Monoclinic MgCdZn8Se10 from first principles

This crystal was modelled from CdZn4Se5 (R3m) by replacing 50% of the Cd by Mg in an ordered pattern.

We optimised the atoms and lattice with plane-wave PBEsol in Quantum ESPRESSO, keeping the symmetry. We then ran the hybrid PBE0@PBE (GPAW) on the result. For comparison we relaxed it with the machine-learned potential PET-OMAD-S.

Computing times, on virtual CPUs of a shared Intel Xeon server
Method | k-points | One run
PBEsol (Quantum ESPRESSO) | 5×3×1 | 5.8 min on 8 CPUs
r2SCAN+rVV10 (VASP) | 5×3×1 | not given
PBE0@PBE (GPAW) | 3×2×1 | not given
PET-OMAD-S | n/a | under 1 s on 1 CPU
One run is the wall time to compute the 20-atom cell from scratch, at fixed geometry with those k-points, plus any analysis of its bands, orbitals and charges, which differs between methods.

The crystal is monoclinic (Pm). Its primitive cell in POSCAR format:
MgCdZn8Se10
1.0
-2.0166 3.4929 0
-6.0292 -3.481 0.0054
1.9986 1.1539 16.5302
Zn Se Mg Cd
8 10 1 1
Direct
0.5 0.9039 0.207
0 0.4013 0.2078
0.5 0.3007 0.4028
0 0.801 0.4019
0 0.199 0.598
0.5 0.6995 0.597
0 0.5975 0.7919
0.5 0.0971 0.7929
0 0.0527 0.1576
0.5 0.5534 0.1608
0.5 0.9518 0.3544
0 0.4511 0.3552
0.5 0.3496 0.5502
0 0.8501 0.5494
0 0.2479 0.7455
0.5 0.748 0.7443
0 0.6545 0.9387
0.5 0.1386 0.9402
0 0.0027 0.0019
0.5 0.4996 0.0024

At 0 K, PET-OMAD-S finds no imaginary vibration in a supercell of 80 atoms.

Property | Method and value
Band gap (eV) | PBEsol gives 1.14, PBE0@PBE gives 3.02
Formation energy (eV/atom) | PBEsol gives −0.694, PET-OMAD-S gives −0.705
Volume per atom (Å³) | PBEsol gives 23.21, PET-OMAD-S gives 23.27
Bulk modulus (GPa) | PET-OMAD-S gives 59
Harmonic-mean electron mass (m_e) | PBEsol gives 0.095

In PBEsol the gap is direct in this ordered cell; the valence edge is mainly Se p; the conduction edge is mainly Zn s and Se s.